In6PSb2As3 (C2)

In6PSb2As3 was modelled from In6PAs5 (C222; itself made from InAs by substitution) by replacing 40% of the As by Sb in an ordered pattern.

Method
r2SCAN: meta-GGA DFT (our DFT code), gave the structure
HSE06: hybrid DFT (VASP), at the r2SCAN geometry
PBEsol: plane-wave DFT (our DFT code), relaxed for itself

Computing times, on virtual CPUs of a shared Intel Xeon server
Method | k-points | One run
r2SCAN (our DFT code) | 5×5×5 | 3.8 min on 2 CPUs
PBEsol (our DFT code) | 5×5×5 | 2.7 min on 2 CPUs
HSE06 (VASP) | 3×3×3 | not given
One run is the wall time to compute the 12-atom cell from scratch, at fixed geometry with those k-points, plus any analysis of its bands, orbitals and charges, which differs between methods.

Spin-orbit coupling is left out of the properties listed below, though the crystal holds Sb. The formation energy's elemental references include orthorhombic P.

Structure
{"space_group": "C2 (No. 5)", "abc_angstrom": [6.228, 18.632, 6.226], "angles": [90, 90.01, 90], "sites": [["P", "2a", 0, 0.4977, 0], ["Sb", "2a", 0, 0.836, 0], ["As", "2b", 0, 0.3362, 0.5], ["Sb", "2b", 0, 0.6628, 0.5], ["As", "2b", 0, 0.0025, 0.5], ["As", "2a", 0, 0.1648, 0], ["In", "4c", 0.2386, 0.4222, 0.2603], ["In", "4c", 0.2473, 0.0778, 0.2286], ["In", "4c", 0.2303, 0.25, 0.7472]]}

Properties
Property | Method and value
Band gap (eV) | r2SCAN gives 0.11, HSE06 gives 0.37, PBEsol gives 0.00
Formation energy (eV/atom) | r2SCAN gives −0.318, PBEsol gives −0.139
Volume per atom (Å³) | r2SCAN gives 30.10, PBEsol gives 29.70
Bulk modulus (GPa) | PBEsol gives 52

The r2SCAN gap is so narrow that the bands may be crossed or inverted.

Stability
At 0 K, r2SCAN finds no imaginary vibration at the zone centre. Its r2SCAN energy of mixing from In6PAs5 and In6PSb5 in the C222 structure is +13 meV/atom.